Relaxed structures from a DFT study of S on N's site in Ta3N5 (Cmcm)

They can include metastable forms and reference structures, such as a clean host or a free molecule. Learned potentials proposed many of the starting structures, and made any amorphous part.

A periodic cell (N49STa30, charge +1), relaxed in r2SCAN:
80
Lattice="0 -10.2616 0 0 0 10.2984 -9.6807 -5.1308 0" pbc="T T T"
Ta -9.677 -6.485 0.53
Ta -7.73 -11.653 0.579
Ta -3.879 -11.599 0.586
Ta -5.796 -6.471 0.586
Ta -1.942 -6.519 0.582
N -5.819 -12.246 0.728
N -3.862 -7.115 0.729
N -7.718 -7.096 0.78
N 0 -7.102 0.751
N -1.963 -1.967 0.784
N -7.528 -9.808 1.189
N -3.858 -9.766 1.218
N -0.001 -9.788 1.214
N -2.139 -4.677 1.192
N -5.824 -4.637 1.218
N -7.772 -12.674 2.572
Ta -7.404 -8.403 2.565
Ta -3.8 -8.253 2.572
Ta -0.008 -8.258 2.571
N -5.683 -7.504 2.573
N -1.915 -7.544 2.571
Ta -2.295 -3.273 2.573
Ta -5.896 -3.128 2.571
S -0.002 -2.808 2.572
N -4.01 -2.376 2.572
N -9.68 -14.918 3.93
N -3.863 -9.767 3.926
N -5.803 -4.636 3.927
N -7.551 -9.805 3.955
N -2.127 -4.676 3.954
N -5.822 -12.245 4.414
N -7.72 -7.092 4.366
N -3.862 -7.118 4.414
N -0.002 -7.105 4.392
N -1.965 -1.97 4.361
Ta -7.735 -11.651 4.565
Ta -3.883 -11.599 4.56
Ta -9.679 -6.482 4.618
Ta -5.802 -6.471 4.559
Ta -1.944 -6.518 4.566
Ta -7.725 -8.874 5.773
Ta -3.87 -8.864 5.774
Ta 0 -8.867 5.764
Ta -5.807 -3.736 5.775
Ta -1.955 -3.741 5.775
N -7.748 -13.408 5.917
N -9.678 -8.288 5.908
N -5.798 -8.28 5.933
N -1.927 -8.279 5.921
N -3.877 -3.149 5.933
N -7.795 -10.727 6.38
N -3.876 -10.724 6.378
N -9.679 -5.602 6.401
N -5.812 -5.594 6.379
N -1.886 -5.597 6.38
N -9.676 -12.968 7.721
N -5.816 -12.933 7.723
Ta -7.748 -12.255 7.72
Ta -3.871 -12.261 7.723
N -7.739 -7.83 7.725
N -3.857 -7.8 7.722
Ta -9.669 -7.162 7.725
Ta -5.785 -7.131 7.723
Ta -1.908 -7.124 7.723
N -1.936 -2.697 7.723
N 0.001 -0.47 9.047
N -7.805 -10.729 9.062
N -3.881 -10.725 9.063
N -5.793 -5.594 9.062
N -1.876 -5.596 9.062
N -7.748 -13.409 9.528
N -5.8 -8.28 9.513
N -1.929 -8.279 9.526
N 0 -3.159 9.542
N -3.877 -3.149 9.514
Ta -7.729 -8.874 9.664
Ta -3.874 -8.864 9.667
Ta -0.003 -8.862 9.677
Ta -5.809 -3.734 9.665
Ta -1.957 -3.743 9.669

A periodic cell (N49STa30, charge +1), relaxed in r2SCAN:
80
Lattice="0 -10.2616 0 0 0 10.2984 -9.6807 -5.1308 0" pbc="T T T"
Ta -0.028 -1.631 0.496
Ta -7.759 -11.648 0.613
Ta -3.897 -11.641 0.62
Ta -5.8 -6.516 0.603
Ta -1.936 -6.522 0.625
N -5.825 -12.24 0.747
N -7.704 -7.204 0.719
N -1.964 -1.992 0.747
N -0.013 -7.18 0.768
N -3.871 -7.121 0.757
N -7.764 -9.809 1.222
N -3.882 -9.787 1.228
N -5.821 -4.655 1.215
N -1.939 -4.667 1.217
S -8.919 -4.731 1.364
N -0.018 -2.471 2.546
N -7.733 -12.571 2.612
Ta -7.756 -8.258 2.561
Ta -3.905 -8.239 2.58
N -5.815 -7.563 2.576
N -1.962 -7.52 2.609
Ta -5.83 -3.091 2.577
Ta -1.965 -3.13 2.582
N -3.892 -2.433 2.57
Ta -0.035 -8.078 2.73
N -7.726 -9.755 3.929
N -3.866 -9.767 3.924
N -0.125 -9.719 3.942
N -5.823 -4.629 3.912
N -1.976 -4.645 3.929
N -5.794 -12.22 4.397
N -7.769 -7.066 4.352
N -3.9 -7.09 4.393
N -1.939 -1.967 4.37
Ta -7.704 -11.595 4.54
Ta -3.867 -11.617 4.528
N -0.006 -7.026 4.455
Ta -5.836 -6.477 4.516
Ta -0.019 -1.341 4.508
Ta -1.995 -6.477 4.564
Ta -7.742 -8.872 5.767
Ta -3.881 -8.884 5.767
Ta -0.001 -8.871 5.79
Ta -5.801 -3.751 5.764
Ta -1.94 -3.75 5.771
N -7.74 -13.404 5.898
N -5.812 -8.277 5.899
N -1.94 -8.276 5.914
N -3.862 -3.152 5.9
N -0.002 -3.133 5.886
N -7.717 -10.708 6.386
N -3.865 -10.736 6.37
N -9.637 -5.603 6.361
N -5.821 -5.603 6.363
N -1.948 -5.596 6.397
N -9.669 -12.978 7.728
N -5.784 -12.948 7.697
Ta -7.691 -12.271 7.708
Ta -3.851 -12.272 7.713
N -7.748 -7.809 7.723
N -3.869 -7.822 7.717
Ta -1.956 -7.153 7.719
Ta -9.677 -7.136 7.675
Ta -5.804 -7.142 7.707
N -1.927 -2.716 7.725
N -7.718 -10.763 9.066
N -3.862 -10.756 9.072
N -5.805 -5.626 9.066
N -1.955 -5.642 9.076
N -0.129 -0.514 9.096
N -7.717 -13.405 9.475
N -9.679 -8.346 9.508
N -5.785 -8.319 9.503
N -1.925 -8.312 9.531
N -3.883 -3.176 9.525
Ta -9.674 -14.007 9.558
Ta -7.698 -8.922 9.67
Ta -3.866 -8.913 9.682
Ta -5.82 -3.777 9.677
Ta -1.991 -3.802 9.664

A periodic cell (N49STa30, charge +1), relaxed in r2SCAN:
80
Lattice="0 -10.2616 0 0 0 10.2984 -9.6807 -5.1308 0" pbc="T T T"
Ta -3.784 -11.616 0.61
Ta -7.397 -11.518 0.555
Ta -9.679 -6.477 0.639
Ta -5.894 -6.487 0.612
Ta -2.277 -6.383 0.563
N -5.656 -12.293 0.781
S -9.68 -11.801 0.786
N -4.023 -7.163 0.77
N -7.779 -7.118 0.752
N -1.904 -1.987 0.758
N -9.678 -14.86 1.198
N -3.843 -9.781 1.214
N -7.509 -9.726 1.214
N -5.839 -4.651 1.215
N -2.186 -4.593 1.217
N -7.722 -12.736 2.544
N -1.969 -7.614 2.541
Ta -3.897 -8.285 2.602
Ta -7.745 -8.248 2.595
N -5.836 -7.547 2.599
Ta -5.812 -3.152 2.605
Ta -1.959 -3.11 2.598
N -3.856 -2.41 2.603
N -0.003 -2.414 2.583
Ta -0.018 -8.308 2.66
N -7.78 -9.795 3.911
N -3.888 -9.8 3.928
N -5.793 -4.67 3.928
N -1.899 -4.664 3.91
N -9.677 -14.939 3.956
N -5.812 -12.249 4.399
N -7.748 -7.116 4.414
N -3.873 -7.117 4.395
N -0.004 -7.124 4.398
N -1.934 -1.987 4.414
Ta -7.742 -11.653 4.51
Ta -3.873 -11.657 4.526
Ta -5.808 -6.524 4.528
Ta -1.941 -6.518 4.511
Ta -9.678 -6.542 4.554
Ta -9.678 -14.042 5.797
Ta -7.741 -8.917 5.761
Ta -3.869 -8.913 5.772
Ta -5.806 -3.781 5.774
Ta -1.935 -3.785 5.761
N -7.743 -13.436 5.919
N -9.675 -8.308 5.918
N -5.804 -8.313 5.909
N -1.928 -8.306 5.923
N -3.865 -3.181 5.905
N -7.742 -10.766 6.356
N -3.87 -10.756 6.375
N -5.809 -5.626 6.375
N -1.939 -5.635 6.356
N -0.001 -0.497 6.395
N -5.798 -12.979 7.708
N -9.671 -12.947 7.735
Ta -7.709 -12.284 7.715
Ta -3.859 -12.291 7.705
N -7.739 -7.841 7.711
N -3.866 -7.845 7.711
Ta -9.666 -7.167 7.715
Ta -5.791 -7.16 7.704
Ta -1.94 -7.155 7.715
N -1.927 -2.714 7.71
N -7.582 -10.708 9.04
N -2.083 -5.58 9.043
N -3.839 -10.751 9.06
N -9.677 -5.611 9.069
N -5.836 -5.621 9.061
N -9.678 -8.291 9.54
N -5.801 -8.278 9.507
N -3.872 -3.142 9.507
Ta -9.679 -14.036 9.624
N -7.724 -13.388 9.563
Ta -7.723 -8.845 9.642
N -1.945 -8.261 9.562
Ta -1.955 -3.717 9.64
Ta -3.877 -8.908 9.655
Ta -5.8 -3.781 9.661

A periodic cell (N99STa60, charge +1), relaxed in r2SCAN:
160
Lattice="5.8084 -5.1308 10.2984 5.8084 -5.1308 -10.2984 13.553 5.1308 0" pbc="T T T"
Ta 15.461 -1.382 -9.676
N 13.537 -1.982 -9.54
S 6.581 -4.745 -8.929
Ta 9.67 -3.1 -7.719
Ta 13.541 -3.125 -7.726
N 11.603 -2.442 -7.727
N 15.478 -2.44 -7.726
N 13.546 -4.655 -6.384
N 9.654 -4.647 -6.379
N 15.489 0.479 -6.368
N 5.682 -4.596 -6.339
N 9.696 -1.982 -5.887
N 13.553 -1.98 -5.915
N 17.424 -1.976 -5.924
N 21.279 -1.959 -5.942
Ta 9.665 -6.501 -5.785
Ta 11.624 -1.377 -5.763
Ta 15.485 -1.375 -5.77
Ta 19.343 -1.35 -5.775
Ta 7.785 -1.347 -5.749
Ta 5.801 -3.761 -4.477
Ta 9.678 -3.772 -4.527
Ta 13.558 -3.768 -4.539
Ta 17.431 -3.77 -4.536
Ta 15.486 1.352 -4.517
N 3.858 -3.158 -4.371
N 7.743 -3.16 -4.388
N 11.62 -3.181 -4.392
N 15.496 -3.17 -4.4
N 19.364 -3.15 -4.408
N 13.543 1.96 -4.391
N 9.676 -5.628 -3.929
N 13.564 -5.616 -3.937
N 7.785 -0.47 -3.899
N 11.622 -0.498 -3.923
N 15.483 -0.499 -3.924
N 19.387 -0.492 -3.928
N 11.615 -7.865 -2.573
Ta 9.659 -7.156 -2.588
Ta 13.576 -7.146 -2.59
N 5.812 -2.692 -2.572
N 9.682 -2.727 -2.576
N 13.556 -2.718 -2.58
N 17.433 -2.723 -2.581
N 21.3 -2.716 -2.577
Ta 3.865 -2.022 -2.57
Ta 7.758 -2.023 -2.573
Ta 11.621 -2.049 -2.585
Ta 15.495 -2.048 -2.578
Ta 19.365 -2.037 -2.575
N 11.607 2.412 -2.572
N 15.474 2.427 -2.565
Ta 13.535 3.117 -2.62
N 9.682 -5.639 -1.224
N 13.536 -5.618 -1.233
N 17.428 -5.627 -1.227
N 21.286 -5.628 -1.222
N 3.857 -0.498 -1.218
N 7.736 -0.496 -1.219
N 11.591 -0.515 -1.239
N 15.523 -0.529 -1.232
N 19.375 -0.503 -1.231
N 9.687 -8.323 -0.76
N 13.578 -8.262 -0.817
N 3.894 -3.198 -0.792
N 7.751 -3.175 -0.765
N 11.614 -3.175 -0.764
N 15.491 -3.199 -0.769
N 19.367 -3.174 -0.766
N 13.547 1.904 -0.776
N 9.659 1.952 -0.767
Ta 11.625 -8.88 -0.738
Ta 5.826 -3.785 -0.622
Ta 9.684 -3.782 -0.617
Ta 13.551 -3.778 -0.62
Ta 17.427 -3.778 -0.619
Ta 21.298 -3.78 -0.612
Ta 11.554 1.314 -0.644
Ta 15.539 1.325 -0.633
Ta 7.722 1.352 -0.618
Ta 13.518 3.482 0.501
Ta 9.685 -6.521 0.615
Ta 13.538 -6.511 0.615
Ta 17.41 -6.513 0.614
Ta 3.877 -1.391 0.615
Ta 7.744 -1.381 0.62
Ta 11.612 -1.396 0.622
Ta 15.492 -1.401 0.615
Ta 19.365 -1.388 0.613
N 15.53 3.027 0.714
N 11.609 -7.186 0.77
N 15.473 -7.113 0.755
N 5.806 -1.988 0.753
N 9.675 -1.995 0.757
N 13.55 -1.982 0.754
N 17.434 -1.995 0.758
N 21.305 -1.992 0.763
N 11.587 3.137 0.751
N 5.814 -4.665 1.22
N 9.699 -4.672 1.227
N 13.526 -4.66 1.225
N 17.42 -4.665 1.225
N 21.293 -4.662 1.234
N 15.501 0.433 1.224
N 3.876 0.472 1.222
N 7.736 0.471 1.224
N 11.584 0.464 1.208
N 13.544 2.644 2.544
N 9.662 -7.538 2.608
N 13.57 -7.435 2.619
Ta 5.802 -3.123 2.564
Ta 9.672 -3.126 2.571
Ta 13.548 -3.123 2.57
Ta 17.416 -3.131 2.571
Ta 21.282 -3.12 2.585
N 15.489 -2.451 2.571
N 3.871 -2.44 2.574
N 7.739 -2.442 2.57
N 11.612 -2.441 2.57
N 19.36 -2.442 2.577
Ta 11.598 1.989 2.585
Ta 15.492 1.986 2.559
Ta 11.59 -8.089 2.742
N 5.793 -4.661 3.916
N 17.422 -4.661 3.924
N 9.649 -4.65 3.927
N 13.57 -4.639 3.932
N 11.607 0.47 3.918
N 15.5 0.472 3.92
N 5.801 -1.978 4.378
N 9.676 -1.977 4.381
N 13.551 -1.969 4.38
N 17.419 -1.985 4.383
N 21.277 -1.976 4.402
N 11.612 -7.034 4.459
Ta 7.738 -1.373 4.52
Ta 11.614 -1.382 4.528
Ta 15.484 -1.381 4.528
Ta 19.343 -1.38 4.523
Ta 9.626 -6.476 4.571
Ta 5.804 -3.762 5.735
Ta 13.556 -3.759 5.776
Ta 17.417 -3.779 5.765
Ta 9.677 -3.747 5.77
Ta 15.486 1.362 5.75
N 3.868 -3.164 5.897
N 7.734 -3.162 5.901
N 11.619 -3.165 5.9
N 15.491 -3.156 5.906
N 9.651 -5.598 6.395
N 11.627 -0.488 6.368
N 15.481 -0.483 6.372
N 19.362 -0.484 6.373
N 9.688 -2.693 7.699
N 13.551 -2.704 7.723
Ta 11.622 -2.017 7.718
Ta 15.484 -2.017 7.718
N 19.238 -0.522 9.102
N 11.606 -3.17 9.529
Ta 9.677 -3.773 9.681

A periodic cell (N49STa30, charge +1), relaxed in HSE06:
80
Lattice="0 -10.2616 0 0 0 10.2984 -9.6807 -5.1308 0" pbc="T T T"
Ta -0.031 -1.645 0.493
Ta -7.754 -11.655 0.612
Ta -3.895 -11.645 0.618
Ta -5.802 -6.522 0.603
Ta -1.938 -6.525 0.619
N -7.707 -7.225 0.717
N -1.961 -2.005 0.749
N -5.821 -12.253 0.755
N -0.014 -7.187 0.769
N -3.871 -7.132 0.76
N -7.764 -9.815 1.215
N -3.88 -9.791 1.22
N -5.813 -4.66 1.209
N -1.944 -4.667 1.205
S -8.911 -4.733 1.362
N -0.015 -2.476 2.544
N -7.73 -12.575 2.618
Ta -7.754 -8.265 2.559
Ta -3.904 -8.246 2.581
N -5.811 -7.57 2.577
N -1.956 -7.522 2.606
Ta -5.825 -3.1 2.58
Ta -1.962 -3.137 2.582
N -3.886 -2.436 2.57
Ta -0.034 -8.078 2.732
N -7.723 -9.757 3.937
N -3.867 -9.769 3.933
N -5.822 -4.633 3.923
N -1.975 -4.644 3.937
N -0.123 -9.716 3.951
N -7.768 -7.074 4.348
N -5.789 -12.229 4.395
N -3.897 -7.098 4.39
N -0.004 -7.034 4.443
N -1.935 -1.973 4.364
Ta -7.698 -11.596 4.544
Ta -3.864 -11.62 4.532
Ta -5.835 -6.482 4.521
Ta -0.014 -1.342 4.508
Ta -1.995 -6.477 4.566
Ta -7.743 -8.869 5.764
Ta -3.882 -8.881 5.764
Ta -0.002 -8.866 5.787
Ta -5.803 -3.748 5.763
Ta -1.942 -3.743 5.769
N -7.742 -13.394 5.903
N -5.814 -8.268 5.906
N -1.941 -8.265 5.918
N -3.863 -3.141 5.905
N -0.004 -3.12 5.89
N -7.72 -10.705 6.379
N -3.864 -10.733 6.363
N -9.64 -5.599 6.356
N -5.82 -5.6 6.357
N -1.949 -5.591 6.386
N -9.675 -12.973 7.728
N -5.788 -12.945 7.698
Ta -7.691 -12.264 7.709
Ta -3.858 -12.265 7.714
N -7.752 -7.805 7.723
N -3.871 -7.818 7.717
Ta -9.678 -7.128 7.676
Ta -5.805 -7.135 7.709
Ta -1.962 -7.144 7.717
N -1.932 -2.706 7.722
N -7.721 -10.764 9.076
N -3.863 -10.756 9.081
N -5.809 -5.626 9.076
N -1.957 -5.638 9.08
N -0.126 -0.508 9.109
N -7.72 -13.398 9.468
N -5.787 -8.312 9.499
N -1.927 -8.304 9.525
N -3.884 -3.167 9.521
N 0 -3.206 9.509
Ta -9.676 -13.995 9.553
Ta -7.696 -8.923 9.669
Ta -3.87 -8.91 9.683
Ta -5.822 -3.775 9.681
Ta -1.996 -3.801 9.659

A periodic cell (N49STa30, net moment 1 μB), relaxed in HSE06:
80
Lattice="0 -10.2616 0 0 0 10.2984 -9.6807 -5.1308 0" pbc="T T T"
Ta -0.034 -1.641 0.489
Ta -7.747 -11.66 0.605
Ta -3.889 -11.641 0.615
Ta -5.792 -6.524 0.6
Ta -1.929 -6.534 0.642
N -7.705 -7.227 0.708
N -5.811 -12.25 0.758
N -0.002 -7.189 0.765
N -3.874 -7.137 0.75
N -1.958 -2.001 0.753
N -7.764 -9.817 1.214
N -3.87 -9.788 1.221
N -5.812 -4.659 1.208
N -1.934 -4.669 1.208
S -8.915 -4.729 1.366
Ta -7.747 -8.261 2.545
N -0.012 -2.463 2.549
N -7.713 -12.564 2.62
Ta -3.894 -8.239 2.585
N -5.811 -7.563 2.574
N -1.954 -7.518 2.607
Ta -5.818 -3.096 2.58
Ta -1.955 -3.139 2.591
N -3.878 -2.436 2.57
Ta -0.025 -8.075 2.727
N -7.723 -9.757 3.932
N -3.883 -9.769 3.929
N -0.119 -9.719 3.95
N -5.823 -4.634 3.92
N -1.972 -4.649 3.937
N -5.779 -12.231 4.4
N -7.767 -7.077 4.356
N -3.893 -7.1 4.401
N -1.931 -1.975 4.371
N -9.676 -12.163 4.452
Ta -7.696 -11.6 4.533
Ta -3.859 -11.619 4.534
Ta -5.824 -6.485 4.509
Ta -0.003 -1.345 4.512
Ta -1.979 -6.488 4.573
Ta -7.74 -8.871 5.755
Ta -3.876 -8.877 5.768
Ta 0 -8.867 5.781
Ta -5.8 -3.75 5.768
Ta -1.943 -3.748 5.768
N -7.737 -13.397 5.898
N -5.817 -8.269 5.906
N -1.941 -8.276 5.919
N -3.855 -3.146 5.902
N -0.001 -3.128 5.894
N -7.703 -10.707 6.378
N -3.854 -10.734 6.364
N -9.63 -5.598 6.362
N -5.812 -5.603 6.355
N -1.938 -5.597 6.389
N -9.671 -12.967 7.725
N -5.78 -12.95 7.696
Ta -7.689 -12.268 7.702
Ta -3.853 -12.267 7.716
N -7.752 -7.811 7.731
N -3.873 -7.826 7.711
Ta -1.949 -7.152 7.721
Ta -9.674 -7.129 7.673
Ta -5.799 -7.14 7.706
N -1.927 -2.715 7.723
N -7.715 -10.765 9.075
N -3.864 -10.753 9.08
N -5.798 -5.625 9.072
N -1.969 -5.647 9.083
N -0.121 -0.508 9.101
N -7.708 -13.396 9.469
N -5.786 -8.313 9.494
N -1.924 -8.305 9.524
N -3.878 -3.168 9.526
N -0.001 -3.211 9.519
Ta -9.667 -13.994 9.552
Ta -7.693 -8.917 9.661
Ta -3.86 -8.899 9.685
Ta -5.818 -3.774 9.681
Ta -1.995 -3.814 9.656

A periodic cell (N49STa30, charge +1), relaxed in DD-RSH-CAM:
80
Lattice="0 -10.2616 0 0 0 10.2984 -9.6807 -5.1308 0" pbc="T T T"
Ta -0.032 -1.65 0.493
Ta -7.754 -11.656 0.614
Ta -3.895 -11.646 0.619
Ta -5.801 -6.523 0.604
Ta -1.938 -6.526 0.62
N -7.707 -7.227 0.719
N -1.962 -2.006 0.75
N -5.821 -12.254 0.757
N -0.015 -7.189 0.77
N -3.872 -7.134 0.762
N -7.764 -9.817 1.214
N -3.881 -9.792 1.219
N -5.813 -4.661 1.209
N -1.945 -4.669 1.204
S -8.898 -4.736 1.364
N -0.015 -2.479 2.544
N -7.73 -12.576 2.618
Ta -7.754 -8.268 2.559
Ta -3.905 -8.249 2.581
N -5.811 -7.572 2.577
N -1.958 -7.522 2.606
Ta -5.825 -3.102 2.581
Ta -1.963 -3.14 2.581
N -3.886 -2.438 2.569
Ta -0.035 -8.075 2.735
N -7.723 -9.758 3.937
N -3.866 -9.77 3.933
N -5.822 -4.633 3.924
N -1.976 -4.645 3.937
N -0.121 -9.715 3.951
N -7.768 -7.075 4.347
N -5.789 -12.229 4.394
N -3.898 -7.099 4.389
N -0.004 -7.033 4.444
N -1.935 -1.974 4.362
Ta -7.697 -11.596 4.543
Ta -3.863 -11.619 4.531
Ta -5.835 -6.482 4.52
Ta -0.014 -1.341 4.507
Ta -1.996 -6.477 4.566
Ta -7.744 -8.869 5.766
Ta -3.883 -8.88 5.765
Ta -0.002 -8.866 5.788
Ta -5.802 -3.747 5.765
Ta -1.943 -3.742 5.769
N -7.741 -13.393 5.905
N -5.814 -8.267 5.907
N -1.942 -8.263 5.919
N -3.862 -3.14 5.906
N -0.004 -3.118 5.891
N -7.72 -10.704 6.379
N -3.864 -10.732 6.362
N -9.64 -5.598 6.355
N -5.82 -5.599 6.356
N -1.95 -5.589 6.386
N -9.675 -12.971 7.728
N -5.788 -12.943 7.698
Ta -7.69 -12.262 7.71
Ta -3.857 -12.262 7.713
N -7.752 -7.803 7.723
N -3.871 -7.816 7.716
Ta -9.678 -7.126 7.676
Ta -5.805 -7.133 7.709
Ta -1.962 -7.141 7.717
N -1.932 -2.704 7.722
N -7.72 -10.764 9.077
N -3.864 -10.755 9.082
N -5.809 -5.625 9.077
N -1.957 -5.638 9.081
N -0.126 -0.508 9.11
Ta -9.678 -13.995 9.55
N -7.72 -13.398 9.467
N -5.787 -8.311 9.497
N -1.928 -8.303 9.523
N -3.885 -3.167 9.519
N 0 -3.206 9.506
Ta -7.696 -8.923 9.668
Ta -3.871 -8.91 9.682
Ta -5.822 -3.776 9.68
Ta -1.998 -3.801 9.657

A periodic cell (N49STa30, net moment 1 μB), relaxed in DD-RSH-CAM:
80
Lattice="0 -10.2616 0 0 0 10.2984 -9.6807 -5.1308 0" pbc="T T T"
Ta -0.035 -1.646 0.488
Ta -7.747 -11.66 0.607
Ta -3.889 -11.642 0.616
Ta -5.791 -6.525 0.601
Ta -1.93 -6.534 0.642
N -7.705 -7.229 0.71
N -5.811 -12.251 0.76
N -0.003 -7.191 0.767
N -3.874 -7.139 0.751
N -1.959 -2.002 0.754
N -7.764 -9.819 1.214
N -3.871 -9.79 1.22
N -5.812 -4.66 1.208
N -1.934 -4.67 1.207
S -8.902 -4.732 1.369
Ta -7.748 -8.264 2.545
N -0.012 -2.465 2.549
N -7.713 -12.565 2.621
Ta -3.895 -8.242 2.585
N -5.811 -7.565 2.574
N -1.955 -7.518 2.607
Ta -5.818 -3.098 2.581
Ta -1.956 -3.142 2.591
N -3.878 -2.438 2.57
Ta -0.027 -8.073 2.729
N -7.722 -9.758 3.933
N -3.883 -9.77 3.929
N -0.117 -9.718 3.95
N -5.823 -4.635 3.921
N -1.973 -4.649 3.938
N -5.779 -12.231 4.399
N -7.767 -7.078 4.355
N -3.893 -7.101 4.399
N -1.931 -1.975 4.369
N -9.676 -12.162 4.452
Ta -7.695 -11.6 4.532
Ta -3.859 -11.619 4.533
Ta -5.825 -6.485 4.508
Ta -0.003 -1.344 4.511
Ta -1.98 -6.487 4.572
Ta -7.74 -8.871 5.756
Ta -3.876 -8.876 5.769
Ta 0 -8.866 5.781
Ta -5.8 -3.75 5.77
Ta -1.943 -3.746 5.769
N -7.737 -13.396 5.9
N -5.817 -8.268 5.908
N -1.941 -8.275 5.92
N -3.855 -3.144 5.902
N 0 -3.127 5.894
N -7.703 -10.707 6.379
N -3.854 -10.733 6.364
N -9.63 -5.596 6.361
N -5.812 -5.602 6.355
N -1.939 -5.595 6.388
N -9.671 -12.965 7.725
N -5.78 -12.948 7.696
Ta -7.688 -12.266 7.703
Ta -3.853 -12.264 7.715
N -7.752 -7.809 7.731
N -3.873 -7.824 7.711
Ta -9.674 -7.126 7.672
Ta -5.799 -7.137 7.706
Ta -1.949 -7.149 7.721
N -1.927 -2.712 7.722
N -7.714 -10.764 9.076
N -3.865 -10.753 9.08
N -5.798 -5.625 9.073
N -1.97 -5.646 9.082
N -0.121 -0.508 9.102
Ta -9.669 -13.994 9.549
N -7.708 -13.396 9.468
N -5.786 -8.312 9.492
N -1.925 -8.304 9.522
N -3.879 -3.167 9.524
N -0.001 -3.212 9.517
Ta -7.693 -8.917 9.66
Ta -3.861 -8.899 9.684
Ta -5.818 -3.774 9.68
Ta -1.996 -3.814 9.654
